CoInAl2 (Cmcm)

This crystal was modelled from CoGaAl2 (Cmcm) by replacing Ga by In.

Method
The geometry is from r2SCAN (our DFT code, 500 eV cutoff) under symmetry constraints. Values from the hybrid HSE03 (our DFT code) and PBEsol (our DFT code) follow a separate relaxation.

Computing times, on virtual CPUs of a shared Intel Xeon server
Method | k-points | One run
r2SCAN (our DFT code) | 12×12×5 | 2.1 min on 1 CPU
PBEsol (our DFT code) | 12×12×5 | 85 s on 1 CPU
r2SCAN-L (VASP) | 12×12×5 | not given
r2SCAN+rVV10 (our DFT code) | 12×12×5 | 71 s on 1 CPU
HSE03 (our DFT code) | 10×10×4 | 74 s on 6 CPUs
PBEsol+DMFT (w2dynamics) | 10×10×4 | not given
One run is the wall time to compute the 8-atom cell from scratch, at fixed geometry with those k-points, plus any analysis of its bands, orbitals and charges, which differs between methods. DMFT's k-points and times are for primitive cells, which can have fewer atoms, and one run covers its bands and all the iterations of its loop.

The properties listed below are for a state with no moment on Co. HSE03 tends to make a metal's bands too wide and its moments too large, so a GGA is often nearer to measurement. HSE03 is the screened hybrid HSE with about the range that was first printed for it, which is shorter than HSE06's. The density of states is a broadened average over interpolated bands, and can be 20% or more from the value at the Fermi level itself.

Structure
The crystal is orthorhombic (Cmcm). Its primitive cell in POSCAR format:
CoInAl2
1.0
0 1.8607 -4.5144
0 1.8607 4.5144
7.5684 0 0
Al Co In
4 2 2
Direct
0.6562 0.3438 0.5569
0.3438 0.6562 0.4431
0.3438 0.6562 0.0569
0.6562 0.3438 0.9431
0.7648 0.2352 0.25
0.2352 0.7648 0.75
0.0499 0.9501 0.25
0.9501 0.0499 0.75

Stability
At 0 K, PBEsol finds no imaginary vibration at the zone centre.

Properties
Property | Method and value
Formation energy (eV/atom) | r2SCAN gives −0.157, PBEsol gives −0.226
Volume per atom (Å³) | r2SCAN gives 15.89, HSE03 gives 15.82, PBEsol gives 15.70
Bulk modulus (GPa) | r2SCAN gives 106, PBEsol gives 105
Density of states at E_F (states/eV per atom) | r2SCAN gives 0.38, HSE03 gives 0.29, PBEsol gives 0.41
Shear modulus (GPa) | r2SCAN gives 50, PBEsol gives 41
Debye temperature from elasticity (K) | r2SCAN gives 382, PBEsol gives 346

It has no band gap in r2SCAN, and the states at the Fermi level are mainly Co d and Al p. It has none in HSE03 either. Dynamical mean-field theory (PBEsol+DMFT in w2dynamics; U = 7.3 eV and J = 0.88 eV on Co d) describes the paramagnet at 600 K. Such results depend on U and J. The paramagnet is a Fermi liquid. It has a mass enhancement of 1.2 and no large unscreened d moment.